Relaxed structures: Zn3V2O8

Biaxial strain was applied to Zn3V2O8 in the (100) plane. Positive strain is tensile. Indices refer to the conventional cell of the ordered crystal (Cmce). The atoms and the rest of the lattice relaxed, so that the only stress is the imposed one.

Zn3V2O8 (Cmce), +0.8% biaxial strain in the (100) plane, relaxed in r2SCAN (VASP):
{"group": "Cmce", "cell": {"a": 6.013, "b": 11.657, "c": 8.324}, "sites": [["O", "8f", 0, 0.0012, 0.7534], ["O", "8f", 0, 0.2492, 0.7262], ["O", "16g", 0.2297, 0.1177, 0.5003], ["V", "8f", 0, 0.122, 0.6199], ["Zn", "4a", 0, 0, 0], ["Zn", "8e", 0.25, 0.1362, 0.25]]}

Zn3V2O8 (Cmce), +0.8% biaxial strain in the (100) plane, relaxed in PBE (VASP):
{"group": "Cmce", "cell": {"a": 6.124, "b": 11.803, "c": 8.411}, "sites": [["O", "8f", 0, 0.0016, 0.7548], ["O", "8f", 0, 0.2494, 0.7237], ["O", "16g", 0.2263, 0.1172, 0.501], ["V", "8f", 0, 0.1215, 0.6201], ["Zn", "4a", 0, 0, 0], ["Zn", "8e", 0.25, 0.1369, 0.25]]}

Zn3V2O8 (Cmce), +1.6% biaxial strain in the (100) plane, relaxed in r2SCAN (VASP):
{"group": "Cmce", "cell": {"a": 5.969, "b": 11.749, "c": 8.39}, "sites": [["O", "8f", 0, 0.0017, 0.7525], ["O", "8f", 0, 0.2487, 0.7244], ["O", "16g", 0.2303, 0.1172, 0.4998], ["V", "8f", 0, 0.1217, 0.6197], ["Zn", "4a", 0, 0, 0], ["Zn", "8e", 0.25, 0.1361, 0.25]]}

Zn3V2O8 (Cmce), +1.6% biaxial strain in the (100) plane, relaxed in PBE (VASP):
{"group": "Cmce", "cell": {"a": 6.076, "b": 11.896, "c": 8.477}, "sites": [["O", "8f", 0, 0.0022, 0.7537], ["O", "8f", 0, 0.2488, 0.722], ["O", "16g", 0.2272, 0.1167, 0.5006], ["V", "8f", 0, 0.1213, 0.6198], ["Zn", "4a", 0, 0, 0], ["Zn", "8e", 0.25, 0.1368, 0.25]]}

Zn3V2O8 (Cmce), +2.4% biaxial strain in the (100) plane, relaxed in r2SCAN (VASP):
{"group": "Cmce", "cell": {"a": 5.926, "b": 11.842, "c": 8.457}, "sites": [["O", "8f", 0, 0.0023, 0.7515], ["O", "8f", 0, 0.2483, 0.7226], ["O", "16g", 0.231, 0.1167, 0.4994], ["V", "8f", 0, 0.1215, 0.6195], ["Zn", "4a", 0, 0, 0], ["Zn", "8e", 0.25, 0.136, 0.25]]}

Zn3V2O8 (Cmce), +2.4% biaxial strain in the (100) plane, relaxed in PBE (VASP):
{"group": "Cmce", "cell": {"a": 6.03, "b": 11.99, "c": 8.544}, "sites": [["O", "8f", 0, 0.0028, 0.7525], ["O", "8f", 0, 0.2482, 0.7203], ["O", "16g", 0.2281, 0.1162, 0.5002], ["V", "8f", 0, 0.121, 0.6195], ["Zn", "4a", 0, 0, 0], ["Zn", "8e", 0.25, 0.1368, 0.25]]}

Zn3V2O8 (Cmce), +2.4% biaxial strain in the (100) plane, other dimensions held, relaxed in r2SCAN (VASP):
{"group": "Cmce", "cell": {"a": 6.06, "b": 11.842, "c": 8.457}, "sites": [["O", "8f", 0, 0.0028, 0.7537], ["O", "8f", 0, 0.2494, 0.7205], ["O", "16g", 0.2267, 0.116, 0.4997], ["V", "8f", 0, 0.1213, 0.6193], ["Zn", "4a", 0, 0, 0], ["Zn", "8e", 0.25, 0.1368, 0.25]]}

Zn3V2O8 (Cmce), +2.4% biaxial strain in the (100) plane, other dimensions held, relaxed in PBE (VASP):
{"group": "Cmce", "cell": {"a": 6.173, "b": 11.99, "c": 8.544}, "sites": [["O", "8f", 0, 0.0034, 0.7551], ["O", "8f", 0, 0.2496, 0.7184], ["O", "16g", 0.2234, 0.1156, 0.5005], ["V", "8f", 0, 0.121, 0.6195], ["Zn", "4a", 0, 0, 0], ["Zn", "8e", 0.25, 0.1378, 0.25]]}
